BaZnAgGe2 (I-4m2)

BaZnAgGe2 was built from BaMgAgGe2 (I-4m2) by replacing Mg by Zn.

We optimised the atoms and lattice with plane-wave r2SCAN, keeping the symmetry. For comparison we relaxed it with PBEsol.

Computing times, on virtual CPUs of a shared AMD EPYC server
Method | k-points | One run
r2SCAN | 8×8×8 | 63 s on 1 CPU
PBEsol | 8×8×8 | 36 s on 1 CPU
r2SCAN+D3(BJ) | 8×8×8 | 43 s on 1 CPU
HSE06 | 7×7×7 | 99 s on 4 CPUs
HISS+SOC | 7×7×7 | 3.8 min on 16 CPUs
One run is the wall time to compute the 5-atom cell from scratch, at fixed geometry with those k-points, plus any analysis of its bands, orbitals and charges, which differs between methods.

The plasma energy is the unscreened one, from the bands' slopes on the Fermi surface, which was sampled on a fine grid of its own, and not on the k-mesh. It is not the plasmon's energy, which is shifted by transitions between bands. Among metals that have been measured, Drude fits to optical data mostly come within 10% of such values for simple and noble metals. They are up to about 40% lower for transition metals and their compounds, and lower still for strongly correlated ones. The mean over directions is a root mean square. The resistivity is only the part that phonons cause in a perfect, ordered crystal, by the Boltzmann equation with harmonic phonons and no thermal expansion. In tests, half of 74 compounds measured 1.1 to 2 times r2SCAN's value, or 1.2 to 2.1 times PBEsol's, in part from their defects. A quarter measured more, carbides often several times as much, and a few about a third less than was computed. The mean over directions is the inverse of the mean conductivity, and is near a polycrystal's value.

The crystal is tetragonal (I-4m2). Its primitive cell in JSON:
{"lattice_angstrom": [[-4.5395, 0.0, 0.0], [0.0, 4.5395, 0.0], [2.2697, -2.2697, -5.4183]], "species": ["Zn", "Ge", "Ge", "Ag", "Ba"], "fractional": [[0.25, 0.75, 0.5], [0.6193, 0.6193, 0.2385], [0.3807, 0.3807, 0.7615], [0.75, 0.25, 0.5], [0.0, 0.0, 0.0]]}

At 0 K, r2SCAN finds no imaginary vibration in a supercell of 135 atoms.

Formation energy (eV/atom): r2SCAN gives −0.402, PBEsol gives −0.409
Volume per atom (Å³): r2SCAN gives 22.33, PBEsol gives 21.54
Resistivity from phonons at 300 K (mean over directions), in μΩ cm: r2SCAN gives 24.7, PBEsol gives 25.4
Drude plasma energy (mean over directions), in eV: r2SCAN gives 4.49, PBEsol gives 4.54

It has no band gap in r2SCAN. It has none in HSE06 or HISS+SOC either.